Relaxed structures: Cd6S3Se2Te

Biaxial strain was applied to Cd6S3Se2Te in the (0001) plane. Positive strain is tensile. Indices refer to the conventional cell of the ordered crystal (P3m1). The atoms and the rest of the lattice relaxed, so that the only stress is the imposed one.

Cd6S3Se2Te (P3m1), -1.5% biaxial strain in the (0001) plane, relaxed in PBE (GPAW):
{"group": "P3m1", "cell": {"a": 4.259, "c": 21.508}, "sites": [["Cd", "1a", 0, 0, 0.1601], ["Cd", "1a", 0, 0, 0.4865], ["Cd", "1a", 0, 0, 0.8476], ["Cd", "1c", "2/3", "1/3", 0.0038], ["Cd", "1c", "2/3", "1/3", 0.3301], ["Cd", "1c", "2/3", "1/3", 0.6787], ["S", "1a", 0, 0, 0.9664], ["S", "1c", "2/3", "1/3", 0.1231], ["S", "1c", "2/3", "1/3", 0.4495], ["Se", "1a", 0, 0, 0.2848], ["Se", "1c", "2/3", "1/3", 0.8017], ["Te", "1a", 0, 0, 0.6194]]}

Cd6S3Se2Te (P3m1), -0.75% biaxial strain in the (0001) plane, relaxed in PBE (GPAW):
{"group": "P3m1", "cell": {"a": 4.292, "c": 21.376}, "sites": [["Cd", "1a", 0, 0, 0.1597], ["Cd", "1a", 0, 0, 0.486], ["Cd", "1a", 0, 0, 0.8472], ["Cd", "1c", "2/3", "1/3", 0.0034], ["Cd", "1c", "2/3", "1/3", 0.3296], ["Cd", "1c", "2/3", "1/3", 0.6782], ["S", "1a", 0, 0, 0.9669], ["S", "1c", "2/3", "1/3", 0.1235], ["S", "1c", "2/3", "1/3", 0.4499], ["Se", "1a", 0, 0, 0.2852], ["Se", "1c", "2/3", "1/3", 0.8023], ["Te", "1a", 0, 0, 0.6198]]}

Cd6S3Se2Te (P3m1), +0.75% biaxial strain in the (0001) plane, relaxed in PBE (GPAW):
{"group": "P3m1", "cell": {"a": 4.357, "c": 21.1}, "sites": [["Cd", "1a", 0, 0, 0.1587], ["Cd", "1a", 0, 0, 0.4851], ["Cd", "1a", 0, 0, 0.8463], ["Cd", "1c", "2/3", "1/3", 0.0026], ["Cd", "1c", "2/3", "1/3", 0.3286], ["Cd", "1c", "2/3", "1/3", 0.6771], ["S", "1a", 0, 0, 0.9679], ["S", "1c", "2/3", "1/3", 0.1244], ["S", "1c", "2/3", "1/3", 0.4506], ["Se", "1a", 0, 0, 0.2862], ["Se", "1c", "2/3", "1/3", 0.8033], ["Te", "1a", 0, 0, 0.6209]]}

Cd6S3Se2Te (P3m1), +1.5% biaxial strain in the (0001) plane, relaxed in PBE (GPAW):
{"group": "P3m1", "cell": {"a": 4.389, "c": 20.962}, "sites": [["Cd", "1a", 0, 0, 0.1582], ["Cd", "1a", 0, 0, 0.4847], ["Cd", "1a", 0, 0, 0.8458], ["Cd", "1c", "2/3", "1/3", 0.0022], ["Cd", "1c", "2/3", "1/3", 0.3281], ["Cd", "1c", "2/3", "1/3", 0.6765], ["S", "1a", 0, 0, 0.9684], ["S", "1c", "2/3", "1/3", 0.1249], ["S", "1c", "2/3", "1/3", 0.451], ["Se", "1a", 0, 0, 0.2866], ["Se", "1c", "2/3", "1/3", 0.8039], ["Te", "1a", 0, 0, 0.6214]]}

Cd6S3Se2Te (P3m1), +1.5% biaxial strain in the (0001) plane, other dimensions held, relaxed in PBE (GPAW):
{"group": "P3m1", "cell": {"a": 4.389, "c": 21.239}, "sites": [["Cd", "1a", 0, 0, 0.1588], ["Cd", "1a", 0, 0, 0.4852], ["Cd", "1a", 0, 0, 0.8462], ["Cd", "1c", "2/3", "1/3", 0.0026], ["Cd", "1c", "2/3", "1/3", 0.3286], ["Cd", "1c", "2/3", "1/3", 0.677], ["S", "1a", 0, 0, 0.9677], ["S", "1c", "2/3", "1/3", 0.1243], ["S", "1c", "2/3", "1/3", 0.4505], ["Se", "1a", 0, 0, 0.2863], ["Se", "1c", "2/3", "1/3", 0.8033], ["Te", "1a", 0, 0, 0.6212]]}
